Relaxed structures: LaCoSn6

Hydrostatic pressure was applied to LaCoSn6. The atoms and the lattice relaxed at each pressure.

LaCoSn6 (P4/mmm), at 0.5 GPa, relaxed in r2SCAN:
{"group": "P4/mmm", "cell": {"a": 4.449, "c": 10.545}, "sites": [["Co", "1b", 0, 0, 0.5], ["La", "1a", 0, 0, 0], ["Sn", "2h", 0.5, 0.5, 0.1414], ["Sn", "4i", 0, 0.5, 0.3546]]}

LaCoSn6 (P4/mmm), at 0.5 GPa, relaxed in PBEsol:
{"group": "P4/mmm", "cell": {"a": 4.417, "c": 10.415}, "sites": [["Co", "1b", 0, 0, 0.5], ["La", "1a", 0, 0, 0], ["Sn", "2h", 0.5, 0.5, 0.141], ["Sn", "4i", 0, 0.5, 0.3535]]}

LaCoSn6 (P4/mmm), at 0.5 GPa, relaxed in r2SCAN+rVV10:
{"group": "P4/mmm", "cell": {"a": 4.428, "c": 10.479}, "sites": [["Co", "1b", 0, 0, 0.5], ["La", "1a", 0, 0, 0], ["Sn", "2h", 0.5, 0.5, 0.1418], ["Sn", "4i", 0, 0.5, 0.3541]]}

LaCoSn6 (P4/mmm), at 0.5 GPa, relaxed in HSE06:
{"group": "P4/mmm", "cell": {"a": 4.425, "c": 10.581}, "sites": [["Co", "1b", 0, 0, 0.5], ["La", "1a", 0, 0, 0], ["Sn", "2h", 0.5, 0.5, 0.141], ["Sn", "4i", 0, 0.5, 0.3556]]}

LaCoSn6 (P4/mmm), at 1 GPa, relaxed in r2SCAN:
{"group": "P4/mmm", "cell": {"a": 4.438, "c": 10.517}, "sites": [["Co", "1b", 0, 0, 0.5], ["La", "1a", 0, 0, 0], ["Sn", "2h", 0.5, 0.5, 0.1413], ["Sn", "4i", 0, 0.5, 0.3544]]}

LaCoSn6 (P4/mmm), at 1 GPa, relaxed in PBEsol:
{"group": "P4/mmm", "cell": {"a": 4.407, "c": 10.387}, "sites": [["Co", "1b", 0, 0, 0.5], ["La", "1a", 0, 0, 0], ["Sn", "2h", 0.5, 0.5, 0.1409], ["Sn", "4i", 0, 0.5, 0.3532]]}

LaCoSn6 (P4/mmm), at 1 GPa, relaxed in r2SCAN+rVV10:
{"group": "P4/mmm", "cell": {"a": 4.418, "c": 10.451}, "sites": [["Co", "1b", 0, 0, 0.5], ["La", "1a", 0, 0, 0], ["Sn", "2h", 0.5, 0.5, 0.1417], ["Sn", "4i", 0, 0.5, 0.3539]]}

LaCoSn6 (P4/mmm), at 1 GPa, relaxed in HSE06:
{"group": "P4/mmm", "cell": {"a": 4.414, "c": 10.55}, "sites": [["Co", "1b", 0, 0, 0.5], ["La", "1a", 0, 0, 0], ["Sn", "2h", 0.5, 0.5, 0.1409], ["Sn", "4i", 0, 0.5, 0.3553]]}

LaCoSn6 (P4/mmm), at 1.5 GPa, relaxed in r2SCAN:
{"group": "P4/mmm", "cell": {"a": 4.427, "c": 10.492}, "sites": [["Co", "1b", 0, 0, 0.5], ["La", "1a", 0, 0, 0], ["Sn", "2h", 0.5, 0.5, 0.1412], ["Sn", "4i", 0, 0.5, 0.3541]]}

LaCoSn6 (P4/mmm), at 1.5 GPa, relaxed in PBEsol:
{"group": "P4/mmm", "cell": {"a": 4.397, "c": 10.36}, "sites": [["Co", "1b", 0, 0, 0.5], ["La", "1a", 0, 0, 0], ["Sn", "2h", 0.5, 0.5, 0.1408], ["Sn", "4i", 0, 0.5, 0.353]]}

LaCoSn6 (P4/mmm), at 1.5 GPa, relaxed in r2SCAN+rVV10:
{"group": "P4/mmm", "cell": {"a": 4.407, "c": 10.427}, "sites": [["Co", "1b", 0, 0, 0.5], ["La", "1a", 0, 0, 0], ["Sn", "2h", 0.5, 0.5, 0.1416], ["Sn", "4i", 0, 0.5, 0.3537]]}

LaCoSn6 (P4/mmm), at 1.5 GPa, relaxed in HSE06:
{"group": "P4/mmm", "cell": {"a": 4.404, "c": 10.519}, "sites": [["Co", "1b", 0, 0, 0.5], ["La", "1a", 0, 0, 0], ["Sn", "2h", 0.5, 0.5, 0.1409], ["Sn", "4i", 0, 0.5, 0.355]]}
